Relaxed structures: W3Mo5

In W3Mo5, one Mo atom in 20 (site 3 of 5) was replaced by V or Nb. All runs used one cell of 32 atoms, in which the atoms and the lattice relaxed.

W3Mo5 (Pmm2), relaxed in PBEsol:
{"group": "Pmm2", "cell": {"a": 3.136, "b": 4.44, "c": 8.888}, "sites": [["Mo", "1a", 0, 0, 0.4986], ["Mo", "1b", 0, 0.5, 0.2498], ["Mo", "1c", 0.5, 0, 0.2496], ["Mo", "1d", 0.5, 0.5, 0.0001], ["Mo", "1d", 0.5, 0.5, 0.4986], ["W", "1a", 0, 0, 0.0002], ["W", "1b", 0, 0.5, 0.749], ["W", "1c", 0.5, 0, 0.7489]]}

W3Mo5 (Pmm2), relaxed in HSE06:
{"group": "Pmm2", "cell": {"a": 3.145, "b": 4.456, "c": 8.886}, "sites": [["Mo", "1a", 0, 0, 0.4984], ["Mo", "1b", 0, 0.5, 0.2497], ["Mo", "1c", 0.5, 0, 0.25], ["Mo", "1d", 0.5, 0.5, 0.0003], ["Mo", "1d", 0.5, 0.5, 0.4983], ["W", "1a", 0, 0, 0.0005], ["W", "1b", 0, 0.5, 0.7491], ["W", "1c", 0.5, 0, 0.7485]]}

V substituting for Mo (site 3 of 5) in W3Mo5 (Pmm2), 1 in 20, relaxed in r2SCAN:
{"group": "Fmm2", "cell": {"a": 8.922, "b": 12.606, "c": 17.835}, "sites": [["Mo", "4a", 0, 0, 0.0002], ["Mo", "8b", 0.25, 0.25, 0.125], ["Mo", "8b", 0.25, 0.25, 0.3757], ["Mo", "8c", 0, 0.1245, 0.3763], ["Mo", "8c", 0, 0.125, 0.8756], ["Mo", "8c", 0, 0.2493, 0.5002], ["Mo", "8d", 0.249, 0, 0.3761], ["Mo", "8d", 0.2491, 0, 0.6246], ["Mo", "16e", 0.2488, 0.1244, 0.5002], ["V", "4a", 0, 0, 0.5], ["W", "4a", 0, 0, 0.2505], ["W", "4a", 0, 0, 0.7505], ["W", "8c", 0, 0.1245, 0.6243], ["W", "8c", 0, 0.125, 0.125], ["W", "8c", 0, 0.25, 0.7505], ["W", "16e", 0.25, 0.125, 0.2504]]}

V substituting for Mo (site 3 of 5) in W3Mo5 (Pmm2), 1 in 20, relaxed in PBEsol:
{"group": "Fmm2", "cell": {"a": 8.865, "b": 12.527, "c": 17.742}, "sites": [["Mo", "4a", 0, 0, 0.0001], ["Mo", "8b", 0.25, 0.25, 0.1248], ["Mo", "8b", 0.25, 0.25, 0.3759], ["Mo", "8c", 0, 0.1244, 0.3765], ["Mo", "8c", 0, 0.125, 0.8758], ["Mo", "8c", 0, 0.2494, 0.5001], ["Mo", "8d", 0.2491, 0, 0.3762], ["Mo", "8d", 0.2491, 0, 0.6245], ["Mo", "16e", 0.2487, 0.1243, 0.5001], ["V", "4a", 0, 0, 0.5], ["W", "4a", 0, 0, 0.2507], ["W", "4a", 0, 0, 0.7505], ["W", "8c", 0, 0.1245, 0.6241], ["W", "8c", 0, 0.125, 0.1248], ["W", "8c", 0, 0.25, 0.7506], ["W", "16e", 0.25, 0.125, 0.2505]]}

V substituting for Mo (site 3 of 5) in W3Mo5 (Pmm2), 1 in 20, relaxed in HSE06:
{"group": "Fmm2", "cell": {"a": 8.89, "b": 12.564, "c": 17.756}, "sites": [["Mo", "4a", 0, 0, 0], ["Mo", "8b", 0.25, 0.25, 0.1248], ["Mo", "8b", 0.25, 0.25, 0.376], ["Mo", "8c", 0, 0.1244, 0.3766], ["Mo", "8c", 0, 0.125, 0.8759], ["Mo", "8c", 0, 0.2494, 0.5], ["Mo", "8d", 0.2491, 0, 0.3764], ["Mo", "8d", 0.2491, 0, 0.6244], ["Mo", "16e", 0.2488, 0.1244, 0.5002], ["V", "4a", 0, 0, 0.4998], ["W", "4a", 0, 0, 0.2508], ["W", "4a", 0, 0, 0.7508], ["W", "8c", 0, 0.1244, 0.624], ["W", "8c", 0, 0.125, 0.1247], ["W", "8c", 0, 0.25, 0.7508], ["W", "16e", 0.25, 0.125, 0.2504]]}

Nb substituting for Mo (site 3 of 5) in W3Mo5 (Pmm2), 1 in 20, relaxed in r2SCAN:
{"group": "Fmm2", "cell": {"a": 8.945, "b": 12.641, "c": 17.895}, "sites": [["Mo", "4a", 0, 0, 0.0003], ["Mo", "8b", 0.25, 0.25, 0.1254], ["Mo", "8b", 0.25, 0.25, 0.3753], ["Mo", "8c", 0, 0.1246, 0.8752], ["Mo", "8c", 0, 0.126, 0.3748], ["Mo", "8c", 0, 0.2492, 0.0003], ["Mo", "8d", 0.2491, 0, 0.8752], ["Mo", "8d", 0.2496, 0, 0.1254], ["Mo", "16e", 0.2481, 0.1256, 0.0002], ["Nb", "4a", 0, 0, 0.4996], ["W", "4a", 0, 0, 0.2506], ["W", "4a", 0, 0, 0.7504], ["W", "8c", 0, 0.1246, 0.1254], ["W", "8c", 0, 0.126, 0.6258], ["W", "8c", 0, 0.25, 0.2505], ["W", "16e", 0.25, 0.125, 0.2504]]}

Nb substituting for Mo (site 3 of 5) in W3Mo5 (Pmm2), 1 in 20, relaxed in PBEsol:
{"group": "Fmm2", "cell": {"a": 8.888, "b": 12.562, "c": 17.801}, "sites": [["Mo", "4a", 0, 0, 0.0002], ["Mo", "8b", 0.25, 0.25, 0.1252], ["Mo", "8b", 0.25, 0.25, 0.3755], ["Mo", "8c", 0, 0.1246, 0.8754], ["Mo", "8c", 0, 0.1259, 0.375], ["Mo", "8c", 0, 0.2491, 0.0002], ["Mo", "8d", 0.2491, 0, 0.8754], ["Mo", "8d", 0.2496, 0, 0.1253], ["Mo", "16e", 0.2483, 0.1255, 0.0001], ["Nb", "4a", 0, 0, 0.4996], ["W", "4a", 0, 0, 0.2507], ["W", "4a", 0, 0, 0.7504], ["W", "8c", 0, 0.1246, 0.1252], ["W", "8c", 0, 0.1259, 0.6256], ["W", "8c", 0, 0.25, 0.2506], ["W", "16e", 0.25, 0.125, 0.2505]]}

Nb substituting for Mo (site 3 of 5) in W3Mo5 (Pmm2), 1 in 20, relaxed in HSE06:
{"group": "Fmm2", "cell": {"a": 8.914, "b": 12.601, "c": 17.815}, "sites": [["Mo", "4a", 0, 0, 0], ["Mo", "8b", 0.25, 0.25, 0.1251], ["Mo", "8b", 0.25, 0.25, 0.3756], ["Mo", "8c", 0, 0.1246, 0.8754], ["Mo", "8c", 0, 0.1261, 0.375], ["Mo", "8c", 0, 0.2492, 0.0001], ["Mo", "8d", 0.2491, 0, 0.8755], ["Mo", "8d", 0.2496, 0, 0.1251], ["Mo", "16e", 0.2478, 0.1256, 0.0002], ["Nb", "4a", 0, 0, 0.4994], ["W", "4a", 0, 0, 0.2508], ["W", "4a", 0, 0, 0.7507], ["W", "8c", 0, 0.1246, 0.1252], ["W", "8c", 0, 0.1261, 0.6256], ["W", "8c", 0, 0.25, 0.2508], ["W", "16e", 0.25, 0.125, 0.7504]]}
